Crystal record: Mn10Ga3As3 (P-62m)

The starting structure is that of Ti10Ga3Sb3 (P-62m), with Ti replaced by Mn, and Sb replaced by As.

VASP relaxed the atoms and the lattice in PBE, with PBE PAW potentials (Mn_pv, Ga_d, As), a 520 eV cutoff, Gaussian smearing of 0.1 eV and 4×4×5 k-points along the computed cell's own vectors. The spins are collinear and spin–orbit coupling is left out, so no moment has an orbital part. An atom's moment is the part within a sphere round it, so the atoms' moments needn't add up to the cell's. In a test, such moments on V to Ni lay typically 0.2 to 0.4 μB from measured ordered moments. In a test, a search of spin orders like the one below ended with antiparallel spins for three in four known antiferromagnets, and with parallel ones for seven in eight ferromagnets.

Computing times, on virtual CPUs of a shared server
Method | k-points | Work | Runs | Total CPU time
PBE (VASP) | 4×4×5 | 1 cell of 16 atoms, relaxed | 5 | 3.9 h
A total includes any relaxation, mostly from another method's geometry, and further runs for band edges, spin states, other properties or references, whose cells and meshes can differ.

The PBE formation energy is against the pure elements, each relaxed by the same method, and has no fitted corrections. In a test on known compounds, such values lay typically 0.05 eV per atom from measured enthalpies, and over 0.18 in one case of ten. It doesn't show whether the crystal is stable against other compounds.

The crystal is hexagonal, P-62m (No. 189), with a = 7.153 Å, c = 4.985 Å. These and the sites are of the conventional cell, and the computed one has 16 atoms.

Element | Site | Position | Spin moment in PBE (μB)
Mn | 4h | 1/3, 2/3, 0.2460 | 2.26
Mn | 3g | 0, 0.2417, 1/2 | 3.23
Mn | 3f | 0, 0.7558, 0 | 3.04
Ga | 3g | 0, 0.6045, 1/2 | −0.16
As | 3f | 0, 0.3929, 0 | −0.12

Net spin moment of the 16-atom cell: PBE gives 27.20 μB
Formation energy: PBE gives −0.066 eV/atom
Volume: PBE gives 13.80 Å³ per atom

In PBE the state given has parallel spins, and no gap or one of under 0.1 eV. Its spins started with sizes of 4 μB on Mn. The crystal was first relaxed from a start with parallel spins, and two other patterns of signs were then tried at that geometry. The first state is the one given. The nearest other had antiparallel spins that don't cancel, with a net moment of 20.15 μB for this cell, and lay 37 meV per atom of Mn above it. An order that wasn't tried may lie lower. The relaxation kept the symmetry of the atoms and their starting spins. Any distortions of under 0.02 Å were then averaged out.